Relaxed structures: NbN

Films of NbN with (10-10) faces were cut to different thicknesses. Each has the bulk's composition, and bare surfaces. The in-plane lattice was held at the bulk's, and all atoms relaxed.

The (10-10) surface of NbN (P63/mmc), 5.2 Å film, relaxed in PBE (GPAW):
8
Lattice="2.9763 0 0 0 5.5525 0 0 0 17.3038" pbc="T T F"
Nb 0 1.388 6.755
N 1.488 0.013 7.356
N 1.488 2.763 7.356
Nb 0 4.164 8.108
Nb 1.488 1.388 9.195
N 0 2.789 9.947
N 0 5.539 9.947
Nb 1.488 4.164 10.549
